Relaxed structures: LuFe2

One point defect at a time was put into LuFe2: Fe vacancy; Lu-on-Fe antisite; H interstitial. The perfect cell has 24 atoms. Its lattice was held, and the atoms relaxed.

LuFe2 (Fd-3m), spin-polarized, relaxed in PBEsol:
{"group": "Fd-3m", "origin": 2, "cell": {"a": 7.004}, "sites": [["Fe", "16c", 0, 0, 0], ["Lu", "8b", 0.125, 0.125, 0.625]]}

A neutral Fe vacancy in LuFe2 (Fd-3m), 24-atom cell, spin-polarized, relaxed in PBEsol:
{"group": "R-3m", "cell": {"a": 9.905, "c": 12.131}, "sites": [["Fe", "9e", 0, 0.5, 0], ["Fe", "18g", 0, 0.2518, 0.5], ["Fe", "18h", 0.0813, 0.1627, 0.1746], ["Lu", "6c", 0, 0, 0.3776], ["Lu", "18h", 0.0028, 0.5014, 0.6252]]}

A neutral Lu-on-Fe antisite in LuFe2 (Fd-3m), 24-atom cell, spin-polarized, relaxed in PBEsol:
{"group": "R-3m", "cell": {"a": 9.905, "c": 12.131}, "sites": [["Fe", "9e", 0, 0.5, 0], ["Fe", "18g", 0, 0.2495, 0.5], ["Fe", "18h", 0.0876, 0.1752, 0.1738], ["Lu", "3a", 0, 0, 0], ["Lu", "6c", 0, 0, 0.3777], ["Lu", "18h", 0.0102, 0.5051, 0.3758]]}

A neutral H interstitial in LuFe2 (Fd-3m), 24-atom cell, spin-polarized, relaxed in PBEsol:
{"group": "R3m", "cell": {"a": 9.905, "c": 12.131}, "sites": [["Fe", "3a", 0, 0, 0.1241], ["Fe", "9b", 0.0884, 0.1769, 0.2909], ["Fe", "9b", 0.1669, 0.0835, 0.96], ["Fe", "9b", 0.1673, 0.3345, 0.4606], ["Fe", "18c", 0.0011, 0.25, 0.6265], ["H", "3a", 0, 0, 0.3412], ["Lu", "3a", 0, 0, 0.5074], ["Lu", "3a", 0, 0, 0.7539], ["Lu", "9b", 0.1671, 0.3342, 0.8346], ["Lu", "9b", 0.1674, 0.3349, 0.0837]]}
